Computed properties of Ba2Ag (R-3m)

Ba2Ag was modelled from Ba2Pt (R-3m) by replacing Pt by Ag.

Method
Structure relaxed by r2SCAN in our DFT code. Relaxed separately: PBEsol (our DFT code).

Computing times, on virtual CPUs of a shared AMD EPYC server
Method | k-points | One run
r2SCAN (our DFT code) | 10×10×10 | 68 s on 1 CPU
PBEsol (our DFT code) | 10×10×10 | 29 s on 1 CPU
LAK (VASP) | 10×10×10 | not given
OFR2 (VASP) | 10×10×10 | not given
HSE06 (our DFT code) | 8×8×8 | 27 s on 8 CPUs
HSEsol (our DFT code) | 8×8×8 | 46 s on 8 CPUs
One run is the wall time to compute the 3-atom cell from scratch, at fixed geometry with those k-points, plus any analysis of its bands, orbitals and charges, which differs between methods.

The plasma energy is the unscreened one, from the bands' slopes on the Fermi surface, which was sampled on a fine grid of its own, and not on the k-mesh. It is not the plasmon's energy, which is shifted by transitions between bands. Among metals that have been measured, Drude fits to optical data mostly come within 10% of such values for simple and noble metals. They are up to about 40% lower for transition metals and their compounds, and lower still for strongly correlated ones. The mean over directions is a root mean square. The resistivity is only the part that phonons cause in a perfect, ordered crystal, by the Boltzmann equation with harmonic phonons and no thermal expansion. In tests, half of 74 compounds measured 1.1 to 2 times r2SCAN's value, or 1.2 to 2.1 times PBEsol's, in part from their defects. A quarter measured more, carbides often several times as much, and a few about a third less than was computed. The mean over directions is the inverse of the mean conductivity, and is near a polycrystal's value.

Structure
data_Ba2Ag
_symmetry_space_group_name_H-M 'R-3m'
_symmetry_Int_Tables_number 166
_cell_length_a 4.858
_cell_length_b 4.858
_cell_length_c 22.996
_cell_angle_alpha 90
_cell_angle_beta 90
_cell_angle_gamma 120
loop_
_atom_site_label
_atom_site_fract_x
_atom_site_fract_y
_atom_site_fract_z
Ba1 0 0 0.2535
Ag1 0 0 0

Properties
Property | Method and value
Formation energy (eV/atom) | r2SCAN gives −0.119, PBEsol gives −0.086
Volume per atom (Å³) | r2SCAN gives 52.23, PBEsol gives 48.11
Resistivity from phonons at 300 K (mean over directions), in μΩ cm | r2SCAN gives 66.4, PBEsol gives 62.0
Drude plasma energy (mean over directions), in eV | r2SCAN gives 2.87, PBEsol gives 2.96

It has no band gap in r2SCAN. It has none in HSE06 or HSEsol either. Local-orbital PBEsol in the program SIESTA has no result, as it relaxes the parent to another structure.

Stability
At 0 K, r2SCAN finds no imaginary vibration in a supercell of 192 atoms.